Computed properties of Pb2CoZnO2Se2 (P3m1)

Pb2CoZnO2Se2 was modelled from Sr2CoZnO2Se2 (P3m1) by replacing Sr by Pb.

Method
We optimised the atoms and lattice with plane-wave HSE06 in our DFT code, keeping the symmetry. For comparison we relaxed it with r2SCAN (our DFT code).

Computing times, on virtual CPUs of a shared AMD EPYC server
Method | k-points | One run
HSE06 (our DFT code) | 5×5×2 | 1.8 min on 2 CPUs
r2SCAN (our DFT code) | 10×10×3 | 2.7 min on 1 CPU
r2SCAN (our DFT code, second run) | 10×10×3 | 1.7 min on 1 CPU
HLE17 (VASP) | 10×10×3 | not given
HISS (our DFT code) | 5×5×2 | 2.3 min on 2 CPUs
One run is the wall time to compute the 8-atom cell from scratch, at fixed geometry with those k-points, plus any analysis of its bands, orbitals and charges, which differs between methods. Semilocal runs correct the energies, forces and stresses of HSE06 (our DFT code) and HISS (our DFT code) for a coarse k-mesh, and a single run's time leaves them out.

Spin-orbit coupling is left out of the properties listed below, though the crystal holds Pb. The HSE06 k-mesh is coarse, which can put its gap about 0.05 eV off. Bulk Pb2CoZnO2Se2 was computed with parallel spins. At its relaxed geometry under PBEsol, the lower of two antiparallel starts ends about 60 meV per magnetic atom lower, so the moment, gap and stability given are not the ground state's. That test may not hold for HSE06, which finds much larger moments.

Structure
{"space_group": "P3m1 (No. 156)", "abc_angstrom": [3.96, 3.96, 12.294], "angles": [90, 90, 120], "sites": [["O", "1a", 0, 0, 0.0644], ["O", "1a", 0, 0, 0.5626], ["Co", "1a", 0, 0, 0.219], ["Zn", "1a", 0, 0, 0.7193], ["Se", "1b", 0.3333, 0.6667, 0.293], ["Se", "1c", 0.6667, 0.3333, 0.7967], ["Pb", "1b", 0.3333, 0.6667, 0.9966], ["Pb", "1c", 0.6667, 0.3333, 0.4939]]}

Stability
At 0 K, HSE06 finds no imaginary vibration at the zone centre.

Properties
Band gap (eV): HSE06 gives 2.01, r2SCAN gives 0.82
Formation energy (eV/atom): HSE06 gives −0.935, r2SCAN gives −0.905
Spin moment per atom (μB): HSE06 gives 0.38, r2SCAN gives 0.38
Volume per atom (Å³): HSE06 gives 20.87, r2SCAN gives 20.61

Local-orbital LDA in the program SIESTA disagrees on the band gap, giving 0.00 eV. PBEsol in our DFT code disagrees on the band gap, giving 0.00 eV. PBEsol+DMFT in the program w2dynamics has no result, as its Monte Carlo chains stayed in different states.